Relaxed structures: AsP3

In AsP3, every P atom was replaced by B, Sb or Bi. Each began in the structure of AsP3, and the atoms and the lattice relaxed within its symmetry.

AsP3 (Cm), relaxed in rVV10:
{"group": "Cm", "cell": {"a": 10.87, "b": 3.448, "c": 4.588, "beta": 92.24}, "sites": [["As", "2a", 0.3913, 0.5, 0.4093], ["P", "2a", 0.102, 0.5, 0.9299], ["P", "2a", 0.1038, 0, 0.605], ["P", "2a", 0.403, 0, 0.0558]]}

AsB3 (Cm), relaxed in rVV10 (doubtful):
{"group": "Cm", "cell": {"a": 8.404, "b": 3.035, "c": 4.235, "beta": 105.7}, "sites": [["As", "2a", 0.0729, 0, 0.5204], ["B", "2a", 0.1446, 0.5, 0.18], ["B", "2a", 0.3379, 0.5, 0.1681], ["B", "2a", 0.4446, 0, 0.1315]]}

AsSb3 (Cm), unstable to distortion according to a learned potential, relaxed in rVV10:
{"group": "Cm", "cell": {"a": 12.137, "b": 4.228, "c": 4.866, "beta": 92.71}, "sites": [["As", "2a", 0.3625, 0.5, 0.2087], ["Sb", "2a", 0.1284, 0, 0.6822], ["Sb", "2a", 0.142, 0.5, 0.2727], ["Sb", "2a", 0.3671, 0, 0.8363]]}
